Crystal record: Ge4RuCo4Ni (P4/mmm)

Ge4RuCo4Ni was modelled from Ti4RuCo4Ni (P4/mmm; itself made from Ti4Co5Ni by substitution) by replacing Ti by Ge.

Method
VASP relaxed the cell in PBEsol, with PBE PAW potentials (Co, Ni, Ge_d, Ru_pv), a 500 eV cutoff, Gaussian smearing of 0.1 eV. A copy was also relaxed with the machine-learned potential PET-OMat-S.

Computing times, on virtual CPUs of a shared Intel Xeon server
Method | k-points | One run
PBEsol (VASP) | 13×13×3 | 3.5 min on 8 CPUs
PET-OMat-S | n/a | under 1 s on 1 CPU
One run is the wall time to compute the 10-atom cell from scratch, at fixed geometry with those k-points, plus any analysis of its bands, orbitals and charges, which differs between methods.

A machine-learned potential finds that this structure, once disturbed, distorts and gains at least 17 meV per atom. In a related crystal, the spin moment per atom still moved on a denser k-mesh. The density of states is a broadened average over interpolated bands, and can be 20% or more from the value at the Fermi level itself. The spins were started parallel, and another order may lie lower.

Properties
Property | PBEsol | PET-OMat-S
Formation energy (eV/atom) | −0.112 | −0.044
Spin moment per atom (μB) | 0.16 | n/a
Volume per atom (Å³) | 11.84 | 12.44
Bulk modulus (GPa) | n/a | 164
Density of states at E_F (states/eV per atom) | 0.92 | n/a

It has no band gap in PBEsol, and the states at the Fermi level are mainly Co d.

Stability
At 0 K, PET-OMat-S finds it unstable, with imaginary vibration in a supercell of 40 atoms (down to 104i cm⁻¹).

Structure
The crystal is tetragonal (P4/mmm). Its primitive cell in fractional coordinates:
a, b, c = 2.947, 2.947, 13.635 Å; α, β, γ = 90°, 90°, 90°
Ge 0.5 0.5 0.1823
Ge 0.5 0.5 0.3882
Ge 0.5 0.5 0.6118
Ge 0.5 0.5 0.8177
Co 0 0 0.9061
Co 0 0 0.0939
Co 0 0 0.29
Co 0 0 0.71
Ni 0.5 0.5 0
Ru 0 0 0.5